Relaxed structures: Mo2GaC

Biaxial strain was applied to Mo2GaC in the (0001) plane. Positive strain is tensile. The atoms and the rest of the lattice relaxed, so that the only stress is the imposed one.

Mo2GaC (P63/mmc), relaxed in r2SCAN+rVV10 (our DFT code):
{"group": "P6_3/mmc", "cell": {"a": 3.044, "c": 13.087}, "sites": [["C", "2a", 0, 0, 0], ["Ga", "2c", "1/3", "2/3", 0.25], ["Mo", "4f", "1/3", "2/3", 0.5895]]}

Mo2GaC (P63/mmc), -1% biaxial strain in the (0001) plane, relaxed in r2SCAN (our DFT code):
{"group": "P6_3/mmc", "cell": {"a": 3.024, "c": 13.237}, "sites": [["C", "2a", 0, 0, 0], ["Ga", "2c", "1/3", "2/3", 0.25], ["Mo", "4f", "1/3", "2/3", 0.5896]]}

Mo2GaC (P63/mmc), -1% biaxial strain in the (0001) plane, relaxed in PBEsol (our DFT code):
{"group": "P6_3/mmc", "cell": {"a": 3.0, "c": 13.22}, "sites": [["C", "2a", 0, 0, 0], ["Ga", "2c", "1/3", "2/3", 0.25], ["Mo", "4f", "1/3", "2/3", 0.5896]]}

Mo2GaC (P63/mmc), -1% biaxial strain in the (0001) plane, relaxed in LDA (VASP):
{"group": "P6_3/mmc", "cell": {"a": 2.986, "c": 13.119}, "sites": [["C", "2a", 0, 0, 0], ["Ga", "2c", "1/3", "2/3", 0.25], ["Mo", "4f", "1/3", "2/3", 0.5901]]}

Mo2GaC (P63/mmc), -1% biaxial strain in the (0001) plane, relaxed in r2SCAN+rVV10 (our DFT code):
{"group": "P6_3/mmc", "cell": {"a": 3.013, "c": 13.228}, "sites": [["C", "2a", 0, 0, 0], ["Ga", "2c", "1/3", "2/3", 0.25], ["Mo", "4f", "1/3", "2/3", 0.59]]}

Mo2GaC (P63/mmc), -1% biaxial strain in the (0001) plane, relaxed in HSE06 (our DFT code):
{"group": "P6_3/mmc", "cell": {"a": 3.003, "c": 13.241}, "sites": [["C", "2a", 0, 0, 0], ["Ga", "2c", "1/3", "2/3", 0.25], ["Mo", "4f", "1/3", "2/3", 0.5886]]}

Mo2GaC (P63/mmc), +1% biaxial strain in the (0001) plane, relaxed in r2SCAN (our DFT code):
{"group": "P6_3/mmc", "cell": {"a": 3.085, "c": 12.948}, "sites": [["C", "2a", 0, 0, 0], ["Ga", "2c", "1/3", "2/3", 0.25], ["Mo", "4f", "1/3", "2/3", 0.5886]]}

Mo2GaC (P63/mmc), +1% biaxial strain in the (0001) plane, relaxed in PBEsol (our DFT code):
{"group": "P6_3/mmc", "cell": {"a": 3.061, "c": 12.939}, "sites": [["C", "2a", 0, 0, 0], ["Ga", "2c", "1/3", "2/3", 0.25], ["Mo", "4f", "1/3", "2/3", 0.5885]]}

Mo2GaC (P63/mmc), +1% biaxial strain in the (0001) plane, relaxed in LDA (VASP):
{"group": "P6_3/mmc", "cell": {"a": 3.046, "c": 12.828}, "sites": [["C", "2a", 0, 0, 0], ["Ga", "2c", "1/3", "2/3", 0.25], ["Mo", "4f", "1/3", "2/3", 0.5891]]}

Mo2GaC (P63/mmc), +1% biaxial strain in the (0001) plane, relaxed in r2SCAN+rVV10 (our DFT code):
{"group": "P6_3/mmc", "cell": {"a": 3.074, "c": 12.938}, "sites": [["C", "2a", 0, 0, 0], ["Ga", "2c", "1/3", "2/3", 0.25], ["Mo", "4f", "1/3", "2/3", 0.589]]}

Mo2GaC (P63/mmc), +1% biaxial strain in the (0001) plane, relaxed in HSE06 (our DFT code):
{"group": "P6_3/mmc", "cell": {"a": 3.064, "c": 12.951}, "sites": [["C", "2a", 0, 0, 0], ["Ga", "2c", "1/3", "2/3", 0.25], ["Mo", "4f", "1/3", "2/3", 0.5876]]}

Mo2GaC (P63/mmc), +2% biaxial strain in the (0001) plane, relaxed in r2SCAN (our DFT code):
{"group": "P6_3/mmc", "cell": {"a": 3.116, "c": 12.797}, "sites": [["C", "2a", 0, 0, 0], ["Ga", "2c", "1/3", "2/3", 0.25], ["Mo", "4f", "1/3", "2/3", 0.5882]]}

Mo2GaC (P63/mmc), +2% biaxial strain in the (0001) plane, relaxed in PBEsol (our DFT code):
{"group": "P6_3/mmc", "cell": {"a": 3.091, "c": 12.79}, "sites": [["C", "2a", 0, 0, 0], ["Ga", "2c", "1/3", "2/3", 0.25], ["Mo", "4f", "1/3", "2/3", 0.5881]]}

Mo2GaC (P63/mmc), +2% biaxial strain in the (0001) plane, relaxed in LDA (VASP):
{"group": "P6_3/mmc", "cell": {"a": 3.077, "c": 12.673}, "sites": [["C", "2a", 0, 0, 0], ["Ga", "2c", "1/3", "2/3", 0.25], ["Mo", "4f", "1/3", "2/3", 0.5887]]}

Mo2GaC (P63/mmc), +2% biaxial strain in the (0001) plane, relaxed in r2SCAN+rVV10 (our DFT code):
{"group": "P6_3/mmc", "cell": {"a": 3.105, "c": 12.786}, "sites": [["C", "2a", 0, 0, 0], ["Ga", "2c", "1/3", "2/3", 0.25], ["Mo", "4f", "1/3", "2/3", 0.5886]]}

Mo2GaC (P63/mmc), +2% biaxial strain in the (0001) plane, relaxed in HSEsol (our DFT code):
{"group": "P6_3/mmc", "cell": {"a": 3.072, "c": 12.735}, "sites": [["C", "2a", 0, 0, 0], ["Ga", "2c", "1/3", "2/3", 0.25], ["Mo", "4f", "1/3", "2/3", 0.5878]]}

Mo2GaC (P63/mmc), +2% biaxial strain in the (0001) plane, relaxed in HSE06 (our DFT code):
{"group": "P6_3/mmc", "cell": {"a": 3.094, "c": 12.816}, "sites": [["C", "2a", 0, 0, 0], ["Ga", "2c", "1/3", "2/3", 0.25], ["Mo", "4f", "1/3", "2/3", 0.5873]]}

Mo2GaC (P63/mmc), +2% biaxial strain in the (0001) plane, other dimensions held, relaxed in r2SCAN (our DFT code):
{"group": "P6_3/mmc", "cell": {"a": 3.116, "c": 13.096}, "sites": [["C", "2a", 0, 0, 0], ["Ga", "2c", "1/3", "2/3", 0.25], ["Mo", "4f", "1/3", "2/3", 0.5872]]}

Mo2GaC (P63/mmc), +2% biaxial strain in the (0001) plane, other dimensions held, relaxed in PBEsol (our DFT code):
{"group": "P6_3/mmc", "cell": {"a": 3.091, "c": 13.082}, "sites": [["C", "2a", 0, 0, 0], ["Ga", "2c", "1/3", "2/3", 0.25], ["Mo", "4f", "1/3", "2/3", 0.5872]]}

Mo2GaC (P63/mmc), +2% biaxial strain in the (0001) plane, other dimensions held, relaxed in LDA (VASP):
{"group": "P6_3/mmc", "cell": {"a": 3.077, "c": 12.976}, "sites": [["C", "2a", 0, 0, 0], ["Ga", "2c", "1/3", "2/3", 0.25], ["Mo", "4f", "1/3", "2/3", 0.5877]]}

Mo2GaC (P63/mmc), +2% biaxial strain in the (0001) plane, other dimensions held, relaxed in r2SCAN+rVV10 (our DFT code):
{"group": "P6_3/mmc", "cell": {"a": 3.105, "c": 13.085}, "sites": [["C", "2a", 0, 0, 0], ["Ga", "2c", "1/3", "2/3", 0.25], ["Mo", "4f", "1/3", "2/3", 0.5877]]}

Mo2GaC (P63/mmc), +2% biaxial strain in the (0001) plane, other dimensions held, relaxed in HSE06 (our DFT code):
{"group": "P6_3/mmc", "cell": {"a": 3.094, "c": 13.107}, "sites": [["C", "2a", 0, 0, 0], ["Ga", "2c", "1/3", "2/3", 0.25], ["Mo", "4f", "1/3", "2/3", 0.5862]]}
